Relaxed structures: Ba2NiO4

In Ba2NiO4, a fraction x of the Ba atoms was replaced by Sr. Every composition used one cell of 14 atoms with 4 of these sites, and the atoms and the lattice relaxed.

Ba2NiO4 (Fmmm), relaxed in PBEsol (VASP):
{"group": "Fmmm", "cell": {"a": 5.548, "b": 5.554, "c": 12.829}, "sites": [["Ba", "8i", 0, 0, 0.3588], ["Ni", "4a", 0, 0, 0], ["O", "8e", 0.25, 0.25, 0], ["O", "8i", 0, 0, 0.1472]]}

Sr2NiO4 (I4/mmm), spin-polarized, relaxed in PBEsol (VASP):
{"group": "I4/mmm", "cell": {"a": 3.784, "c": 12.276}, "sites": [["Ni", "2a", 0, 0, 0], ["O", "4c", 0, 0.5, 0], ["O", "4e", 0, 0, 0.1562], ["Sr", "4e", 0, 0, 0.358]]}
